Crystal record: Ba2MnSO6 (P4/mmm)

This crystal was modelled from Ba2MnTeO6 (Fm-3m) by rearranging the Mn and Te atoms into a pattern of space group P4/mmm, then replacing Te by S.

Method
The DFT code relaxed the cell in r2SCAN, with the DFT code's soft PAW datasets, plane waves to 500 eV, Gaussian smearing of 0.1 eV. A copy was also relaxed with the hybrid HSE06 and PBEsol.

Computing times, on virtual CPUs of a shared AMD EPYC server
Method | k-points | One run
r2SCAN | 8×8×4 | 2 min on 1 CPU
PBEsol | 8×8×4 | 63 s on 1 CPU
r2SCAN+rVV10 | 8×8×4 | 63 s on 1 CPU
HSE06 | 8×8×4 | 1.8 min on 8 CPUs
PBEsol+DMFT (w2dynamics) | 10×10×4 | not given
One run is the wall time to compute the 10-atom cell from scratch, at fixed geometry with those k-points, plus any analysis of its bands, orbitals and charges, which differs between methods. DMFT's k-points and times are for primitive cells, which can have fewer atoms, and one run covers its bands and all the iterations of its loop.

A machine-learned potential finds that this structure, once disturbed, distorts and gains at least 398 meV per atom. r2SCAN tends to overstate a metal's moments. The formation energy's elemental references include antiferromagnetic fcc Mn and the S8 molecule. HSE06 tends to make a metal's bands too wide and its moments too large, so a GGA is often nearer to measurement. The density of states is a broadened average over interpolated bands, and can be 20% or more from the value at the Fermi level itself. Bulk Ba2MnSO6 was computed with parallel spins. At its relaxed geometry under PBEsol, the lower of two antiparallel starts ends about 65 meV per magnetic atom lower, so the moment, gap and stability given are not the ground state's.

Structure
data_Ba2MnSO6
_symmetry_space_group_name_H-M 'P4/mmm'
_symmetry_Int_Tables_number 123
_cell_length_a 3.946
_cell_length_b 3.946
_cell_length_c 8.017
_cell_angle_alpha 90
_cell_angle_beta 90
_cell_angle_gamma 90
loop_
_atom_site_label
_atom_site_fract_x
_atom_site_fract_y
_atom_site_fract_z
O1 0 0 0.2928
O2 0 0.5 0.5
O3 0 0.5 0
Mn1 0 0 0
S1 0 0 0.5
Ba1 0.5 0.5 0.2507

Properties
Method | Formation energy (eV/atom) | Spin moment per atom (μB) | Volume per atom (Å³) | Density of states at E_F (states/eV per atom)
r2SCAN | −1.973 | 0.37 | 12.49 | 0.11
HSE06 | −1.743 | 0.39 | 12.44 | 0.09
PBEsol | −1.874 | 0.35 | 11.99 | 0.12

It has no band gap in r2SCAN. It has none in HSE06 either. Dynamical mean-field theory (PBEsol+DMFT in w2dynamics; U = 6.8 eV and J = 0.76 eV on Mn d; a static U of 8 eV on O p and 3 eV on S p) describes the paramagnet at 600 K. Such results depend on U and J, and some true Mott insulators stay metals. The paramagnet is a bad metal, in which d electrons of Mn scatter too strongly to form quasiparticles, so it has no mass enhancement. It has unscreened d moments of up to 4.0 μB.

Stability
At 0 K, PBEsol finds it unstable in this magnetic order.